Computed properties of CoTeS (P3m1)

The starting structure is a calculated one from the Alexandria database (agm001278870).

How was it computed?
r2SCAN+rVV10: meta-GGA DFT (our DFT code), gave the structure
HSE06: hybrid DFT (our DFT code), at the r2SCAN+rVV10 geometry
rVV10: plane-wave DFT (our DFT code), relaxed for itself
LDA: plane-wave DFT (VASP), at the r2SCAN+rVV10 geometry

Computing times, on virtual CPUs of a shared AMD EPYC server
Method | k-points | One run
r2SCAN+rVV10 (our DFT code) | 11×11×6 | 24 s on 1 CPU
r2SCAN+rVV10 (VASP) | 11×11×6 | not given
rVV10 (our DFT code) | 11×11×6 | 20 s on 1 CPU
LDA (VASP) | 11×11×6 | not given
r2SCAN (our DFT code) | 11×11×6 | 19 s on 1 CPU
rMS-RPBEl (VASP) | 11×11×6 | not given
HSE06 (our DFT code) | 10×10×6 | 57 s on 2 CPUs
One run is the wall time to compute the 3-atom cell from scratch, at fixed geometry with those k-points, plus any analysis of its bands, orbitals and charges, which differs between methods.

The properties listed below are for a state with no moment on Co. The formation energy's elemental references include the S8 molecule. The Fermi velocity is from interpolated bands, which at times puts it 10 to 20% too low. HSE06 tends to make a metal's bands too wide and its moments too large, so a GGA is often nearer to measurement. The density of states is a broadened average over interpolated bands, and can be 20% or more from the value at the Fermi level itself.

What does the calculation predict?
Property | Method and value
Formation energy (eV/atom) | r2SCAN+rVV10 gives −0.284, rVV10 gives −0.275
Volume per atom (Å³) | r2SCAN+rVV10 gives 18.79, rVV10 gives 19.63
Bulk modulus (GPa) | rVV10 gives 54
Density of states at E_F (states/eV per atom) | r2SCAN+rVV10 gives 0.47, HSE06 gives 0.32, rVV10 gives 0.60, LDA gives 0.56
Shear modulus (GPa) | rVV10 gives 20
Highest phonon at Γ (cm⁻¹) | rVV10 gives 285
Mean Fermi velocity (10⁵ m/s) | r2SCAN+rVV10 gives 5.3, HSE06 gives 7.4, rVV10 gives 4.3, LDA gives 4.6

It has no band gap in r2SCAN+rVV10, and the states at the Fermi level are mainly Co d and S p. It has none in HSE06 either.

What is known of its stability?
At 0 K, rVV10 finds no imaginary vibration at the zone centre.

Where are the atoms?
The crystal is trigonal (P3m1). Its primitive cell in POSCAR format:
CoTeS
1.0
3.4725 0 0
-1.7362 3.0072 0
0 0 5.3986
S Co Te
1 1 1
Direct
0.6667 0.3333 0.815
0 0 0.0011
0.3333 0.6667 0.2906